Relaxed structures: GeSb2S4

Biaxial strain was applied to a sheet of GeSb2S4 in its plane. Positive strain is tensile. Only the atoms relaxed in the strained cells.

A sheet of GeSb2S4, -1% biaxial strain in its plane, relaxed in PBEsol (Quantum ESPRESSO):
7
Lattice="3.7671 0 0 -1.8835 3.2624 0 0 0 22.761" pbc="T T F"
S 0 0 6.419
Ge 1.884 1.087 7.595
S 0 2.175 9.632
Sb 0 0 11.17
S 1.884 1.087 13.01
Sb 0 2.175 14.856
S 0 0 16.335

A sheet of GeSb2S4, -0.5% biaxial strain in its plane, relaxed in PBEsol (Quantum ESPRESSO):
7
Lattice="3.7861 0 0 -1.893 3.2788 0 0 0 22.761" pbc="T T F"
S 0 0 6.444
Ge 1.893 1.093 7.612
S 0 2.186 9.642
Sb 0 0 11.17
S 1.893 1.093 13.001
Sb 0 2.186 14.839
S 0 0 16.308

A sheet of GeSb2S4, +0.5% biaxial strain in its plane, relaxed in PBEsol (Quantum ESPRESSO):
7
Lattice="3.8241 0 0 -1.9121 3.3118 0 0 0 22.761" pbc="T T F"
S 0 0 6.493
Ge 1.912 1.104 7.642
S 0 2.208 9.667
Sb 0 0 11.172
S 1.912 1.104 12.983
Sb 0 2.208 14.805
S 0 0 16.254

A sheet of GeSb2S4, +1% biaxial strain in its plane, relaxed in PBEsol (Quantum ESPRESSO):
7
Lattice="3.8432 0 0 -1.9216 3.3283 0 0 0 22.761" pbc="T T F"
S 0 0 6.52
Ge 1.922 1.109 7.661
S 0 2.219 9.68
Sb 0 0 11.175
S 1.922 1.109 12.971
Sb 0 2.219 14.786
S 0 0 16.223
